Relaxed structures: Mg2Ta3O8

In Mg2Ta3O8, every Mg atom was replaced by Ca, Zn or Cd. Each began in the structure of Mg2Ta3O8, and the atoms and the lattice relaxed within its symmetry.

Mg2Ta3O8 (C2/m), unstable to distortion according to a learned potential, relaxed in LDA (SIESTA):
{"group": "C2/m", "cell": {"a": 10.761, "b": 5.943, "c": 5.003, "beta": 111.73}, "sites": [["Mg", "4i", 0.2292, 0.5, 0.1591], ["O", "4i", 0.1068, 0, 0.4245], ["O", "4i", 0.1162, 0.5, 0.3963], ["O", "8j", 0.121, 0.2253, 0.9111], ["Ta", "2a", 0, 0, 0], ["Ta", "4h", 0, 0.2825, 0.5]]}

Ca2Ta3O8 (C2/m), relaxed in PBEsol (VASP):
{"group": "C2/m", "cell": {"a": 11.648, "b": 6.123, "c": 5.148, "beta": 111.51}, "sites": [["Ca", "4i", 0.2317, 0.5, 0.1697], ["O", "4i", 0.0969, 0, 0.4155], ["O", "4i", 0.1177, 0.5, 0.4353], ["O", "8j", 0.1087, 0.2223, 0.9028], ["Ta", "2a", 0, 0, 0], ["Ta", "4h", 0, 0.2827, 0.5]]}

Ca2Ta3O8 (C2/m), relaxed in LDA (SIESTA):
{"group": "C2/m", "cell": {"a": 11.509, "b": 6.071, "c": 5.098, "beta": 111.6}, "sites": [["Ca", "4i", 0.2316, 0.5, 0.1681], ["O", "4i", 0.0969, 0, 0.4166], ["O", "4i", 0.1182, 0.5, 0.436], ["O", "8j", 0.1093, 0.2221, 0.9036], ["Ta", "2a", 0, 0, 0], ["Ta", "4h", 0, 0.2829, 0.5]]}

Zn2Ta3O8 (C2/m), unstable to distortion according to a learned potential, relaxed in PBEsol (VASP):
{"group": "C2/m", "cell": {"a": 10.374, "b": 5.898, "c": 5.208, "beta": 102.89}, "sites": [["O", "4i", 0.1021, 0, 0.3726], ["O", "4i", 0.1153, 0.5, 0.3625], ["O", "8j", 0.1207, 0.2299, 0.8687], ["Ta", "2a", 0, 0, 0], ["Ta", "4h", 0, 0.2761, 0.5], ["Zn", "4i", 0.2149, 0.5, 0.0951]]}

Zn2Ta3O8 (C2/m), unstable to distortion according to a learned potential, relaxed in LDA (SIESTA):
{"group": "C2/m", "cell": {"a": 10.267, "b": 5.847, "c": 5.158, "beta": 103.72}, "sites": [["O", "4i", 0.1028, 0, 0.3767], ["O", "4i", 0.1157, 0.5, 0.3653], ["O", "8j", 0.1214, 0.2295, 0.8718], ["Ta", "2a", 0, 0, 0], ["Ta", "4h", 0, 0.2764, 0.5], ["Zn", "4i", 0.2154, 0.5, 0.0986]]}

Cd2Ta3O8 (C2/m), relaxed in r2SCAN (VASP):
{"group": "C2/m", "cell": {"a": 11.749, "b": 6.042, "c": 5.266, "beta": 111.9}, "sites": [["Cd", "4i", 0.2277, 0.5, 0.1776], ["O", "4i", 0.0971, 0, 0.3984], ["O", "4i", 0.1201, 0.5, 0.4438], ["O", "8j", 0.1036, 0.2269, 0.8973], ["Ta", "2a", 0, 0, 0], ["Ta", "4h", 0, 0.2865, 0.5]]}

Cd2Ta3O8 (C2/m), relaxed in PBEsol (VASP):
{"group": "C2/m", "cell": {"a": 11.683, "b": 6.061, "c": 5.2, "beta": 110.83}, "sites": [["Cd", "4i", 0.2278, 0.5, 0.1711], ["O", "4i", 0.0969, 0, 0.4028], ["O", "4i", 0.1141, 0.5, 0.4285], ["O", "8j", 0.1061, 0.2243, 0.8957], ["Ta", "2a", 0, 0, 0], ["Ta", "4h", 0, 0.2816, 0.5]]}

Cd2Ta3O8 (C2/m), relaxed in LDA (SIESTA):
{"group": "C2/m", "cell": {"a": 11.502, "b": 6.015, "c": 5.143, "beta": 111.1}, "sites": [["Cd", "4i", 0.2278, 0.5, 0.1691], ["O", "4i", 0.0974, 0, 0.4063], ["O", "4i", 0.1143, 0.5, 0.4267], ["O", "8j", 0.1083, 0.2234, 0.8979], ["Ta", "2a", 0, 0, 0], ["Ta", "4h", 0, 0.2817, 0.5]]}

Cd2Ta3O8 (C2/m), held on the lattice of Mg2Ta3O8, relaxed in r2SCAN (VASP):
{"group": "C2/m", "cell": {"a": 10.921, "b": 5.994, "c": 5.065, "beta": 112.64}, "sites": [["Cd", "4i", 0.2283, 0.5, 0.1666], ["O", "4i", 0.1022, 0, 0.4143], ["O", "4i", 0.1311, 0.5, 0.4576], ["O", "8j", 0.1113, 0.2281, 0.9118], ["Ta", "2a", 0, 0, 0], ["Ta", "4h", 0, 0.2868, 0.5]]}

Cd2Ta3O8 (C2/m), held on the lattice of Mg2Ta3O8, relaxed in PBEsol (VASP):
{"group": "C2/m", "cell": {"a": 10.858, "b": 5.989, "c": 5.042, "beta": 111.74}, "sites": [["Cd", "4i", 0.2281, 0.5, 0.1631], ["O", "4i", 0.1033, 0, 0.4151], ["O", "4i", 0.127, 0.5, 0.4468], ["O", "8j", 0.1125, 0.2281, 0.9096], ["Ta", "2a", 0, 0, 0], ["Ta", "4h", 0, 0.2828, 0.5]]}

Cd2Ta3O8 (C2/m), held on the lattice of Mg2Ta3O8, relaxed in LDA (SIESTA):
{"group": "C2/m", "cell": {"a": 10.761, "b": 5.943, "c": 5.003, "beta": 111.74}, "sites": [["Cd", "4i", 0.2274, 0.5, 0.163], ["O", "4i", 0.103, 0, 0.4152], ["O", "4i", 0.1277, 0.5, 0.4494], ["O", "8j", 0.1129, 0.2276, 0.9094], ["Ta", "2a", 0, 0, 0], ["Ta", "4h", 0, 0.283, 0.5]]}
